Computed properties of HfGeO4 (I41md)

HfGeO4 was derived from TiO2 (P42/mnm) by replacing 50% of the Ti by Hf in an ordered pattern, then replacing Ti by Ge.

We optimised the atoms and lattice with plane-wave PBE in Quantum ESPRESSO, keeping the symmetry. We then ran r2SCAN (VASP) and optB86b-vdW (VASP) on the result. For comparison we relaxed it with the machine-learned potential SevenNet-l3i5.

Computing times, on virtual CPUs of a shared server
Method | k-points | One run
PBE (Quantum ESPRESSO) | 7×7×7 | 2 min on 8 CPUs
optB86b-vdW (VASP) | 7×7×7 | not given
r2SCAN (VASP) | 7×7×7 | not given
SevenNet-l3i5 | n/a | 1.2 s on 1 CPU
One run is the wall time to compute the 12-atom cell from scratch, at fixed geometry with those k-points, plus any analysis of its bands, orbitals and charges, which differs between methods.

Property | Method and value
Band gap (eV) | PBE gives 1.81, r2SCAN gives 2.36, optB86b-vdW gives 1.77
Formation energy (eV/atom) | PBE gives −2.463
Volume per atom (Å³) | PBE gives 11.35, SevenNet-l3i5 gives 11.29
Bulk modulus (GPa) | SevenNet-l3i5 gives 199
Harmonic-mean electron mass (m_e) | optB86b-vdW gives 0.328
Harmonic-mean hole mass (m_e) | optB86b-vdW gives 1.78

In PBE the gap is direct; the valence edge is mainly O p; the conduction edge is mainly Ge s and O s.

A sample of this composition has been made, with a cell that fits I41/a (quoted by Shwetha et al., 2014).

At 0 K, SevenNet-l3i5 finds no imaginary vibration at the zone centre.

The crystal is tetragonal (I41md). Its primitive cell in POSCAR format:
HfGeO4
1.0
4.6877 0 3.098
0 4.6877 3.098
0 -4.6877 3.098
O Hf Ge
8 2 2
Direct
0.6934 0.2674 0.574
0.6911 0.7302 0.0391
0.8089 0.6713 0.4802
0.8066 0.2109 0.0174
0.1911 0.2891 0.4802
0.1934 0.824 0.0174
0.3066 0.2674 0.9609
0.3089 0.7302 0.4213
0.5 0.9992 0.4992
0 0.7492 0.7492
0.5 0.5055 0.0055
0 0.2555 0.2555

Hf has 6 O at 2.05 to 2.10 Å; Ge has 6 O at 1.88 to 2.03 Å.